Relaxed structures: Th2Cu

In Th2Cu, a fraction x of the Cu atoms was replaced by Cd. Every composition used one cell of 12 atoms with 4 of these sites, and the atoms and the lattice relaxed.

Th8CdCu3 (P422), relaxed in PBEsol (doubtful: the k-mesh, or the interpolation on it, may be too coarse):
{"group": "P422", "cell": {"a": 7.377, "c": 5.58}, "sites": [["Cd", "1b", 0, 0, 0.5], ["Cu", "1a", 0, 0, 0], ["Cu", "1c", 0.5, 0.5, 0], ["Cu", "1d", 0.5, 0.5, 0.5], ["Th", "8p", 0.1642, 0.3475, 0.7551]]}

Th4CdCu (I422), relaxed in r2SCAN (doubtful: the k-mesh, or the interpolation on it, may be too coarse):
{"group": "I422", "cell": {"a": 7.716, "c": 5.564}, "sites": [["Cd", "2a", 0, 0, 0], ["Cu", "2b", 0, 0, 0.5], ["Th", "8j", 0.1561, 0.3439, 0.25]]}

Th4CdCu (I422), relaxed in PBEsol (doubtful: the k-mesh, or the interpolation on it, may be too coarse):
{"group": "I422", "cell": {"a": 7.577, "c": 5.512}, "sites": [["Cd", "2a", 0, 0, 0], ["Cu", "2b", 0, 0, 0.5], ["Th", "8j", 0.1563, 0.3437, 0.25]]}

Th2Cd (I4/mcm), relaxed in r2SCAN (doubtful: the k-mesh, or the interpolation on it, may be too coarse):
{"group": "I4/mcm", "cell": {"a": 7.967, "c": 5.632}, "sites": [["Cd", "4a", 0, 0, 0.25], ["Th", "8h", 0.1536, 0.3464, 0.5]]}

Th2Cd (I4/mcm), relaxed in PBEsol (doubtful: the k-mesh, or the interpolation on it, may be too coarse):
{"group": "I4/mcm", "cell": {"a": 7.81, "c": 5.585}, "sites": [["Cd", "4a", 0, 0, 0.25], ["Th", "8h", 0.154, 0.346, 0.5]]}
